Relaxed structures: HgZn3SeTe3

In HgZn3SeTe3, every Hg atom was replaced by Mg, Cd or Pb. Each began in the structure of HgZn3SeTe3, and the atoms and the lattice relaxed within its symmetry.

HgZn3SeTe3 (Amm2), relaxed in PBEsol (VASP):
{"group": "Amm2", "cell": {"a": 4.297, "b": 8.609, "c": 12.165}, "sites": [["Hg", "2b", 0.5, 0, 0.7483], ["Se", "2a", 0, 0, 0.3744], ["Te", "2a", 0, 0, 0.8885], ["Te", "4e", 0.5, 0.2388, 0.1193], ["Zn", "2b", 0.5, 0, 0.2591], ["Zn", "4d", 0, 0.2359, 0.4956]]}

MgZn3SeTe3 (Amm2), relaxed in PBEsol (VASP):
{"group": "Amm2", "cell": {"a": 4.274, "b": 8.572, "c": 12.143}, "sites": [["Mg", "2b", 0.5, 0, 0.7493], ["Se", "2a", 0, 0, 0.3746], ["Te", "2a", 0, 0, 0.8844], ["Te", "4e", 0.5, 0.2417, 0.121], ["Zn", "2b", 0.5, 0, 0.2587], ["Zn", "4d", 0, 0.2377, 0.4955]]}

CdZn3SeTe3 (Amm2), relaxed in PBEsol (VASP):
{"group": "Amm2", "cell": {"a": 4.29, "b": 8.6, "c": 12.164}, "sites": [["Cd", "2b", 0.5, 0, 0.7486], ["Se", "2a", 0, 0, 0.3745], ["Te", "2a", 0, 0, 0.8873], ["Te", "4e", 0.5, 0.2395, 0.1198], ["Zn", "2b", 0.5, 0, 0.2589], ["Zn", "4d", 0, 0.2367, 0.4955]]}

PbZn3SeTe3 (Amm2), unstable to distortion according to a learned potential, relaxed in PBEsol (VASP):
{"group": "Amm2", "cell": {"a": 4.238, "b": 10.319, "c": 10.721}, "sites": [["Pb", "2b", 0.5, 0, 0.6402], ["Se", "2a", 0, 0, 0.4191], ["Te", "2a", 0, 0, 0.8437], ["Te", "4e", 0.5, 0.2012, 0.1432], ["Zn", "2b", 0.5, 0, 0.2986], ["Zn", "4d", 0, 0.1869, 0.006]]}

PbZn3SeTe3 (Amm2), held on the lattice of HgZn3SeTe3, relaxed in r2SCAN (VASP):
{"group": "Amm2", "cell": {"a": 4.329, "b": 8.674, "c": 12.243}, "sites": [["Pb", "2b", 0.5, 0, 0.7293], ["Se", "2a", 0, 0, 0.3852], ["Te", "2a", 0, 0, 0.8902], ["Te", "4e", 0.5, 0.2035, 0.1112], ["Zn", "2b", 0.5, 0, 0.2759], ["Zn", "4d", 0, 0.2401, 0.4986]]}

PbZn3SeTe3 (Amm2), held on the lattice of HgZn3SeTe3, relaxed in PBEsol (VASP):
{"group": "Amm2", "cell": {"a": 4.298, "b": 8.616, "c": 12.155}, "sites": [["Pb", "2b", 0.5, 0, 0.7238], ["Se", "2a", 0, 0, 0.3879], ["Te", "2a", 0, 0, 0.887], ["Te", "4e", 0.5, 0.1974, 0.1112], ["Zn", "2b", 0.5, 0, 0.2812], ["Zn", "4d", 0, 0.2408, 0.4989]]}
